Relaxed structures: CdGa2GeN4

One point defect at a time was put into CdGa2GeN4: Ga vacancy (site 1 of 2); Ga-on-Ge antisite; Ge-on-Cd antisite. The perfect cell has 32 atoms. Its lattice was held, and the atoms relaxed.

A neutral Ga vacancy (site 1 of 2) in CdGa2GeN4 (I-4), 32-atom cell, spin-polarized, relaxed in PBEsol (VASP):
{"group": "I-4", "cell": {"a": 6.493, "c": 18.48}, "sites": [["Cd", "8g", 0.2443, 0.251, 0.6256], ["Ga", "2a", 0, 0, 0], ["Ga", "2b", 0, 0, 0.5], ["Ga", "2c", 0, 0.5, 0.25], ["Ga", "8g", 0.2403, 0.7465, 0.1233], ["Ge", "4e", 0, 0, 0.2541], ["Ge", "4f", 0, 0.5, 0.5026], ["N", "8g", 0.0181, 0.7378, 0.0536], ["N", "8g", 0.0244, 0.1972, 0.8157], ["N", "8g", 0.0261, 0.244, 0.3069], ["N", "8g", 0.0286, 0.7443, 0.5569]]}

A neutral Ga-on-Ge antisite in CdGa2GeN4 (I-4), 32-atom cell, spin-polarized, relaxed in PBEsol (VASP):
{"group": "I-4", "cell": {"a": 6.493, "c": 18.48}, "sites": [["Cd", "8g", 0.2487, 0.2504, 0.8745], ["Ga", "2d", 0, 0.5, 0.75], ["Ga", "4e", 0, 0, 0.2485], ["Ga", "4f", 0, 0.5, 0.5009], ["Ga", "8g", 0.2473, 0.2492, 0.1247], ["Ge", "2a", 0, 0, 0], ["Ge", "2b", 0, 0, 0.5], ["Ge", "2c", 0, 0.5, 0.25], ["N", "8g", 0.0231, 0.2437, 0.0549], ["N", "8g", 0.0245, 0.7417, 0.306], ["N", "8g", 0.025, 0.2408, 0.5563], ["N", "8g", 0.0263, 0.7492, 0.8075]]}

A neutral Ge-on-Cd antisite in CdGa2GeN4 (I-4), 32-atom cell, spin-polarized, relaxed in PBEsol (VASP):
{"group": "I-4", "cell": {"a": 6.493, "c": 18.48}, "sites": [["Cd", "2b", 0, 0, 0.5], ["Cd", "2c", 0, 0.5, 0.25], ["Cd", "2d", 0, 0.5, 0.75], ["Ga", "4e", 0, 0, 0.25], ["Ga", "4f", 0, 0.5, 0.5011], ["Ga", "8g", 0.2485, 0.7495, 0.6252], ["Ge", "2a", 0, 0, 0], ["Ge", "8g", 0.2488, 0.2498, 0.6254], ["N", "8g", 0.0075, 0.7743, 0.3192], ["N", "8g", 0.0084, 0.2683, 0.067], ["N", "8g", 0.0084, 0.7749, 0.8192], ["N", "8g", 0.0085, 0.2741, 0.5692]]}
